Relaxed structures: Mg2SnSiN4

In strained Mg2SnSiN4, one Si atom in 4 was replaced by Ga, In or Sb. All runs used one cell of 32 atoms, in which the atoms and the lattice normal to the strained plane relaxed.

Mg2SnSiN4 (I-4), under +3% of biaxial strain in the (001) plane, relaxed in PBEsol (VASP):
{"group": "I-4", "cell": {"a": 4.852, "c": 8.4}, "sites": [["Mg", "2a", 0, 0, 0], ["Mg", "2c", 0, 0.5, 0.25], ["N", "8g", 0.2163, 0.2203, 0.6123], ["Si", "2b", 0, 0, 0.5], ["Sn", "2d", 0, 0.5, 0.75]]}

Ga substituting for Si in Mg2SnSiN4 (I-4), under +3% of biaxial strain in the (001) plane, 1 in 4, spin-polarized, relaxed in PBEsol (VASP):
{"group": "I-4", "cell": {"a": 6.862, "c": 17.05}, "sites": [["Ga", "2a", 0, 0, 0], ["Mg", "4e", 0, 0, 0.2463], ["Mg", "4f", 0, 0.5, 0.5], ["Mg", "8g", 0.2479, 0.2485, 0.3732], ["N", "8g", 0.001, 0.2159, 0.5571], ["N", "8g", 0.0011, 0.7224, 0.3028], ["N", "8g", 0.0013, 0.2377, 0.0617], ["N", "8g", 0.0039, 0.7159, 0.807], ["Si", "2b", 0, 0, 0.5], ["Si", "2c", 0, 0.5, 0.25], ["Si", "2d", 0, 0.5, 0.75], ["Sn", "8g", 0.245, 0.7517, 0.3739]]}

In substituting for Si in Mg2SnSiN4 (I-4), under +3% of biaxial strain in the (001) plane, 1 in 4, spin-polarized, relaxed in PBEsol (VASP):
{"group": "I-4", "cell": {"a": 6.862, "c": 17.402}, "sites": [["In", "2a", 0, 0, 0], ["Mg", "4e", 0, 0, 0.2425], ["Mg", "4f", 0, 0.5, 0.0001], ["Mg", "8g", 0.2447, 0.7549, 0.6297], ["N", "8g", 0, 0.2737, 0.2997], ["N", "8g", 0.0009, 0.2155, 0.5573], ["N", "8g", 0.0014, 0.2541, 0.0689], ["N", "8g", 0.0052, 0.7139, 0.8071], ["Si", "2b", 0, 0, 0.5], ["Si", "2c", 0, 0.5, 0.25], ["Si", "2d", 0, 0.5, 0.75], ["Sn", "8g", 0.2396, 0.7569, 0.3711]]}

Sb substituting for Si in Mg2SnSiN4 (I-4), under +3% of biaxial strain in the (001) plane, 1 in 4, relaxed in PBEsol (VASP):
{"group": "I-4", "cell": {"a": 6.862, "c": 17.479}, "sites": [["Mg", "4e", 0, 0, 0.2442], ["Mg", "4f", 0, 0.5, 0.5014], ["Mg", "8g", 0.2433, 0.7551, 0.63], ["N", "8g", 0.0002, 0.7238, 0.3012], ["N", "8g", 0.0004, 0.2161, 0.5569], ["N", "8g", 0.0009, 0.245, 0.0656], ["N", "8g", 0.0041, 0.7151, 0.8065], ["Sb", "2a", 0, 0, 0], ["Si", "2b", 0, 0, 0.5], ["Si", "2c", 0, 0.5, 0.25], ["Si", "2d", 0, 0.5, 0.75], ["Sn", "8g", 0.2412, 0.2412, 0.6292]]}
